Relaxed structures: KF

In KF, every K atom was replaced by Li, Na, Ag or Cs. Each began in the structure of KF, and the atoms and the lattice relaxed within its symmetry.

KF (Fm-3m), relaxed in PBE+D3 (CP2K):
{"group": "Fm-3m", "cell": {"a": 5.392}, "sites": [["F", "4b", 0, 0, 0.5], ["K", "4a", 0, 0, 0]]}

AgF (Fm-3m), unstable to distortion according to a learned potential, relaxed in PBE+D3 (CP2K):
{"group": "Fm-3m", "cell": {"a": 5.006}, "sites": [["Ag", "4a", 0, 0, 0], ["F", "4b", 0, 0, 0.5]]}
